Relaxed structures: In3GaP4

One point defect at a time was put into In3GaP4: Ga vacancy; In-on-Ga antisite; P interstitial. The perfect cell has 32 atoms. Its lattice was held, and the atoms relaxed.

A neutral Ga vacancy in In3GaP4 (Pmm2), 32-atom cell, spin-polarized, relaxed in r2SCAN (VASP):
{"group": "Fmm2", "cell": {"a": 16.353, "b": 16.391, "c": 11.586}, "sites": [["Ga", "4a", 0, 0, 0.4979], ["Ga", "8d", 0.2469, 0, 0.5001], ["In", "8b", 0.25, 0.25, 0.0008], ["In", "8c", 0, 0.2495, 0.9978], ["In", "16e", 0.1229, 0.1195, 0.754], ["In", "16e", 0.1251, 0.1195, 0.2455], ["P", "8c", 0, 0.1149, 0.8871], ["P", "8c", 0, 0.1177, 0.3774], ["P", "8d", 0.1227, 0, 0.612], ["P", "8d", 0.1301, 0, 0.1068], ["P", "16e", 0.1242, 0.2487, 0.6302], ["P", "16e", 0.2492, 0.1182, 0.3802]]}

A neutral Ga vacancy in In3GaP4 (Pmm2), 32-atom cell, spin-polarized, relaxed in PBEsol (VASP) (doubtful):
{"group": "Fmm2", "cell": {"a": 16.293, "b": 16.327, "c": 11.533}, "sites": [["Ga", "4a", 0, 0, 0.4983], ["Ga", "8d", 0.2484, 0, 0.5024], ["In", "8b", 0.25, 0.25, 0.0006], ["In", "8c", 0, 0.2483, 0.9952], ["In", "16e", 0.1207, 0.1195, 0.7572], ["In", "16e", 0.1252, 0.1172, 0.2423], ["P", "8c", 0, 0.1084, 0.8967], ["P", "8c", 0, 0.1176, 0.3761], ["P", "8d", 0.1227, 0, 0.6138], ["P", "8d", 0.1227, 0, 0.0966], ["P", "16e", 0.1236, 0.2484, 0.6309], ["P", "16e", 0.2488, 0.1178, 0.3797]]}

A neutral In-on-Ga antisite in In3GaP4 (Pmm2), 32-atom cell, relaxed in r2SCAN (VASP):
{"group": "Fmm2", "cell": {"a": 16.353, "b": 16.391, "c": 11.586}, "sites": [["Ga", "4a", 0, 0, 0.4987], ["Ga", "8d", 0.2473, 0, 0.499], ["In", "4a", 0, 0, 0], ["In", "8b", 0.25, 0.25, 0.0003], ["In", "8c", 0, 0.2475, 0.5002], ["In", "16e", 0.1261, 0.1215, 0.7479], ["In", "16e", 0.1263, 0.1214, 0.2518], ["P", "8c", 0, 0.1171, 0.3796], ["P", "8c", 0, 0.1256, 0.8737], ["P", "8d", 0.1237, 0, 0.6106], ["P", "8d", 0.1328, 0, 0.1168], ["P", "16e", 0.1253, 0.2493, 0.1288], ["P", "16e", 0.2493, 0.1186, 0.8817]]}

A neutral In-on-Ga antisite in In3GaP4 (Pmm2), 32-atom cell, relaxed in PBEsol (VASP):
{"group": "Fmm2", "cell": {"a": 16.293, "b": 16.327, "c": 11.533}, "sites": [["Ga", "4a", 0, 0, 0.4985], ["Ga", "8d", 0.2473, 0, 0.4994], ["In", "4a", 0, 0, 0.0001], ["In", "8b", 0.25, 0.25, 0.0001], ["In", "8c", 0, 0.2475, 0.5002], ["In", "16e", 0.1261, 0.1214, 0.7479], ["In", "16e", 0.1263, 0.1215, 0.2519], ["P", "8c", 0, 0.1173, 0.3795], ["P", "8c", 0, 0.1256, 0.8738], ["P", "8d", 0.1236, 0, 0.6105], ["P", "8d", 0.1327, 0, 0.1168], ["P", "16e", 0.1253, 0.2494, 0.1288], ["P", "16e", 0.2492, 0.1186, 0.8817]]}

A neutral P interstitial in In3GaP4 (Pmm2), 32-atom cell, relaxed in r2SCAN (VASP):
33
Lattice="-8.1765 0 -5.7929 8.1765 0 -5.7929 0 -8.1956 -5.7929" pbc="T T T"
In -1.994 -6.3 -14.46
P -4.069 -6.196 -12.996
P 0.067 -6.243 -12.958
P 4.111 -6.176 -12.97
Ga -4.391 -8.102 -11.662
Ga 4.236 -8.146 -11.658
In 0.062 -4.063 -11.603
P 2.315 -8.173 -10.308
P -6.301 -8.126 -10.332
P 2.12 -4.089 -10.159
P 6.202 -4.211 -10.075
P -6.1 -4.067 -10.11
P -1.996 -3.994 -10.128
P -2.781 -8.014 -9.979
In 2.208 -1.963 -8.847
In -6.1 -6.165 -8.709
In 2.109 -6.171 -8.749
In -2.026 -6.023 -8.662
In -1.945 -1.917 -8.67
In 6.234 -2.125 -8.626
P 0.221 -1.975 -7.341
P 0.049 -6.234 -7.249
P -8.073 -1.91 -7.192
P -4.019 -1.875 -7.168
P 4.152 -1.919 -7.206
Ga -0.052 -8.156 -5.859
Ga 0.481 -0.012 -5.932
In 0.05 -4.064 -5.839
In 4.113 -4.052 -5.799
In -4 -4.046 -5.796
P -1.38 -1.047 -5.15
P 6.18 -0.003 -4.544
In 2.143 -1.962 -2.925

A neutral P interstitial in In3GaP4 (Pmm2), 32-atom cell, relaxed in PBEsol (VASP):
33
Lattice="-8.1465 0 -5.7665 8.1465 0 -5.7665 0 -8.1637 -5.7665" pbc="T T T"
In -1.981 -6.272 -14.398
P -4.045 -6.163 -12.939
P 0.064 -6.226 -12.892
P 4.107 -6.148 -12.92
Ga -4.382 -8.062 -11.612
Ga 4.205 -8.108 -11.61
In 0.064 -4.046 -11.559
P -6.284 -8.087 -10.281
P 2.295 -8.138 -10.253
P -6.079 -4.05 -10.057
P 2.116 -4.074 -10.12
P -1.985 -3.983 -10.088
P 6.188 -4.178 -10.025
P -2.788 -8.008 -9.914
In 2.204 -1.953 -8.815
In -6.077 -6.14 -8.66
In 2.105 -6.141 -8.705
In -2.001 -6.011 -8.633
In 6.219 -2.105 -8.57
In -1.933 -1.913 -8.637
P 0.22 -1.963 -7.308
P 0.057 -6.204 -7.209
P -8.029 -1.896 -7.156
P 4.132 -1.908 -7.172
P -3.984 -1.862 -7.127
Ga 0.455 -0.025 -5.888
Ga -0.061 -8.121 -5.827
In -3.975 -4.029 -5.772
In 0.055 -4.041 -5.814
In 4.095 -4.033 -5.77
P -1.423 -1.103 -5.18
P 6.144 -0.002 -4.524
In 2.154 -1.952 -2.905
